Trigonal Ti3Nb2Mn7 from first principles

The starting structure is that of Ti5Mn7 (P-3m1), with the Ti on one of its sites replaced by Nb.

VASP relaxed the atoms and the lattice in PBE, with PBE PAW potentials (Ti_pv, Mn_pv, Nb_pv), a 520 eV cutoff, Gaussian smearing of 0.1 eV and 6×6×2 k-points along the computed cell's own vectors. The spins are collinear and spin–orbit coupling is left out, so no moment has an orbital part. An atom's moment is the part within a sphere round it, so the atoms' moments needn't add up to the cell's. In a test, such moments on V to Ni lay typically 0.2 to 0.4 μB from measured ordered moments. In a test, a search of spin orders like the one below ended with antiparallel spins for three in four known antiferromagnets, and with parallel ones for seven in eight ferromagnets.

Computing times, on virtual CPUs of a shared Intel Xeon server
Method | k-points | Work | Runs | Total CPU time
PBE (VASP) | 6×6×2 | 1 cell of 24 atoms, relaxed | 7 | 7.3 h
A total includes any relaxation, mostly from another method's geometry, and further runs for band edges, spin states, other properties or references, whose cells and meshes can differ.

The PBE formation energy is against the pure elements, each relaxed by the same method, and has no fitted corrections. In a test on known compounds, such values lay typically 0.05 eV per atom from measured enthalpies, and over 0.18 in one case of ten. It doesn't show whether the crystal is stable against other compounds.

The crystal is trigonal (P-3m1). Its 24-atom cell in POSCAR format:
Ti3Nb2Mn7
1.0
4.8611 0 0
-2.4306 4.2099 0
0 0 15.7983
Ti Mn Nb
6 14 4
Direct
0.3333 0.6667 0.0274
0.6667 0.3333 0.4726
0 0 0.25
0.3333 0.6667 0.5274
0.6667 0.3333 0.9726
0 0 0.75
0.6547 0.8274 0.3796
0.1726 0.8274 0.3796
0.1726 0.3453 0.3796
0.3453 0.1726 0.1204
0.8274 0.1726 0.1204
0.8274 0.6547 0.1204
0 0 0
0.6547 0.8274 0.8796
0.1726 0.8274 0.8796
0.1726 0.3453 0.8796
0.3453 0.1726 0.6204
0.8274 0.1726 0.6204
0.8274 0.6547 0.6204
0 0 0.5
0.6667 0.3333 0.2871
0.3333 0.6667 0.2129
0.6667 0.3333 0.7871
0.3333 0.6667 0.7129

Spin moments in μB, in the same order of atoms:
PBE: 0.17 −0.17 0.00 −0.17 0.17 0.00 0.72 0.72 0.72 −0.72 −0.72 −0.72 −0.16 −0.72 −0.72 −0.72 0.72 0.72 0.72 0.16 −0.09 0.09 0.09 −0.09

Property | Method and value
Net spin moment of the 24-atom cell | PBE gives 0.00 μB
Formation energy | PBE gives −0.178 eV/atom
Volume | PBE gives 13.47 Å³ per atom

In PBE the state given has antiparallel spins that cancel, and no gap or one of under 0.1 eV. Its spins started with sizes of 4 μB on some of the Mn. The cell was doubled to hold this order. The crystal was first relaxed from a start with parallel spins, and two other patterns of signs were then tried at that geometry. The lower lay 3 meV per atom of Mn below the first state, so it was relaxed in its turn and is the one given. The first had parallel spins, with a net moment of 5.75 μB for this cell. So small a difference leaves the true order open. The relaxation kept the symmetry of the atoms and their starting spins. Any distortions of under 0.02 Å were then averaged out.